Relaxed structures: MgPd8

Films of MgPd8 with (100) faces were cut to different thicknesses. Each has the bulk's composition, and bare surfaces. Indices refer to the conventional cell of the ordered crystal (I4/mmm). On the cubic axes of the simpler crystal in which Mg and Pd aren't told apart, (100) is of the type {110}. The in-plane lattice was held at the bulk's, and all atoms relaxed.

The (100) surface of MgPd8 (I4/mmm), 4.1 Å film, relaxed in r2SCAN:
9
Lattice="3.895 0 0 0 8.3225 0 0 0 15.762" pbc="T T F"
Pd 0 0 6.558
Pd 0 2.785 6.568
Pd 0 5.538 6.568
Pd 1.948 1.366 7.881
Mg 1.948 4.161 7.881
Pd 1.948 6.956 7.881
Pd 0 0 9.204
Pd 0 2.785 9.194
Pd 0 5.538 9.194

The (100) surface of MgPd8 (I4/mmm), 4.1 Å film, relaxed in PBEsol:
9
Lattice="3.8753 0 0 0 8.251 0 0 0 15.762" pbc="T T F"
Pd 0 0 6.571
Pd 0 2.753 6.575
Pd 0 5.498 6.575
Pd 1.938 1.352 7.881
Mg 1.938 4.125 7.881
Pd 1.938 6.899 7.881
Pd 0 0 9.191
Pd 0 2.753 9.187
Pd 0 5.498 9.187

The (100) surface of MgPd8 (I4/mmm), 8.3 Å film, relaxed in r2SCAN:
18
Lattice="3.895 0 0 0 8.3225 0 0 0 19.8875" pbc="T T F"
Pd 0 2.779 6.533
Pd 0 5.543 6.533
Pd 0 0 6.595
Mg 1.948 4.161 7.784
Pd 1.948 1.385 7.875
Pd 1.948 6.937 7.875
Pd 0 2.78 9.214
Pd 0 5.543 9.214
Pd 0 0 9.32
Pd 1.948 4.161 10.567
Pd 1.948 1.381 10.673
Pd 1.948 6.941 10.673
Pd 0 2.776 12.012
Pd 0 5.546 12.012
Mg 0 0 12.104
Pd 1.948 4.161 13.293
Pd 1.948 1.382 13.354
Pd 1.948 6.941 13.354

The (100) surface of MgPd8 (I4/mmm), 8.3 Å film, relaxed in PBEsol:
18
Lattice="3.8753 0 0 0 8.251 0 0 0 19.8875" pbc="T T F"
Pd 0 0 6.614
Pd 0 2.747 6.563
Pd 0 5.504 6.563
Mg 1.938 4.125 7.803
Pd 1.938 1.369 7.887
Pd 1.938 6.882 7.887
Pd 0 2.751 9.23
Pd 0 5.499 9.23
Pd 0 0 9.313
Pd 1.938 4.125 10.574
Pd 1.938 1.374 10.657
Pd 1.938 6.877 10.657
Pd 0 2.757 12.001
Pd 0 5.494 12.001
Mg 0 0 12.084
Pd 1.938 1.378 13.325
Pd 1.938 4.125 13.273
Pd 1.938 6.873 13.325

The (100) surface of MgPd8 (I4/mmm), 12.4 Å film, relaxed in r2SCAN:
27
Lattice="3.895 0 0 0 8.3225 0 0 0 24.0129" pbc="T T F"
Pd 0 2.789 6.523
Pd 0 5.533 6.523
Pd 0 0 6.551
Pd 1.948 1.387 7.838
Mg 1.948 4.161 7.808
Pd 1.948 6.936 7.838
Pd 0 2.778 9.217
Pd 0 5.544 9.217
Pd 0 0 9.269
Pd 1.948 1.382 10.636
Pd 1.948 4.161 10.606
Pd 1.948 6.941 10.636
Mg 0 0 12.006
Pd 0 2.768 12.006
Pd 0 5.554 12.006
Pd 1.948 1.382 13.377
Pd 1.948 4.161 13.407
Pd 1.948 6.941 13.377
Pd 0 0 14.744
Pd 0 2.778 14.796
Pd 0 5.544 14.796
Pd 1.948 1.387 16.175
Mg 1.948 4.161 16.205
Pd 1.948 6.936 16.175
Pd 0 0 17.462
Pd 0 2.789 17.49
Pd 0 5.533 17.49

The (100) surface of MgPd8 (I4/mmm), 12.4 Å film, relaxed in PBEsol:
27
Lattice="3.8753 0 0 0 8.251 0 0 0 24.0129" pbc="T T F"
Pd 0 0 6.593
Pd 0 2.757 6.572
Pd 0 5.494 6.572
Mg 1.938 4.125 7.84
Pd 1.938 1.37 7.873
Pd 1.938 6.881 7.873
Pd 0 0 9.284
Pd 0 2.75 9.25
Pd 0 5.501 9.25
Pd 1.938 1.373 10.643
Pd 1.938 4.125 10.621
Pd 1.938 6.878 10.643
Mg 0 0 12.006
Pd 0 2.748 12.006
Pd 0 5.503 12.006
Pd 1.938 1.373 13.37
Pd 1.938 4.125 13.392
Pd 1.938 6.878 13.37
Pd 0 0 14.729
Pd 0 2.75 14.763
Pd 0 5.501 14.763
Pd 1.938 1.37 16.14
Pd 1.938 6.881 16.14
Mg 1.938 4.125 16.173
Pd 0 0 17.42
Pd 0 2.757 17.441
Pd 0 5.494 17.441

The (100) surface of MgPd8 (I4/mmm), 16.5 Å film, relaxed in r2SCAN:
36
Lattice="3.895 0 0 0 8.3225 0 0 0 28.1384" pbc="T T F"
Pd 0 0 6.531
Pd 0 2.787 6.5
Pd 0 5.535 6.5
Pd 1.948 1.387 7.822
Mg 1.948 4.161 7.781
Pd 1.948 6.935 7.822
Pd 0 2.776 9.197
Pd 0 5.547 9.197
Pd 0 0 9.258
Pd 1.948 1.379 10.621
Pd 1.948 4.161 10.571
Pd 1.948 6.943 10.621
Mg 0 0 12.014
Pd 0 2.764 11.979
Pd 0 5.558 11.979
Pd 1.948 1.381 13.376
Pd 1.948 4.161 13.366
Pd 1.948 6.941 13.376
Pd 0 0 14.772
Pd 0 2.78 14.762
Pd 0 5.543 14.762
Mg 1.948 4.161 16.125
Pd 1.948 1.397 16.159
Pd 1.948 6.926 16.159
Pd 0 2.782 17.517
Pd 0 5.541 17.517
Pd 0 0 17.568
Pd 1.948 1.386 18.941
Pd 1.948 4.161 18.88
Pd 1.948 6.937 18.941
Pd 0 2.774 20.316
Pd 0 5.548 20.316
Mg 0 0 20.357
Pd 1.948 1.374 21.638
Pd 1.948 4.161 21.607
Pd 1.948 6.948 21.638

The (100) surface of MgPd8 (I4/mmm), 16.5 Å film, relaxed in PBEsol:
36
Lattice="3.8753 0 0 0 8.251 0 0 0 28.1384" pbc="T T F"
Pd 0 0 6.594
Pd 0 2.754 6.57
Pd 0 5.497 6.57
Mg 1.938 4.125 7.833
Pd 1.938 1.37 7.874
Pd 1.938 6.881 7.874
Pd 0 2.748 9.249
Pd 0 5.503 9.249
Pd 0 0 9.292
Pd 1.938 1.372 10.646
Pd 1.938 4.125 10.607
Pd 1.938 6.879 10.646
Mg 0 0 12.029
Pd 0 2.745 11.999
Pd 0 5.506 11.999
Pd 1.938 1.374 13.387
Pd 1.938 4.125 13.372
Pd 1.938 6.877 13.387
Pd 0 0 14.766
Pd 0 2.752 14.751
Pd 0 5.499 14.751
Pd 1.938 1.381 16.14
Mg 1.938 4.125 16.11
Pd 1.938 6.87 16.14
Pd 0 0 17.532
Pd 0 2.754 17.492
Pd 0 5.497 17.492
Pd 1.938 4.125 18.846
Pd 1.938 1.378 18.889
Pd 1.938 6.873 18.889
Mg 0 0 20.305
Pd 0 2.756 20.265
Pd 0 5.495 20.265
Pd 1.938 4.125 21.544
Pd 1.938 1.372 21.569
Pd 1.938 6.879 21.569
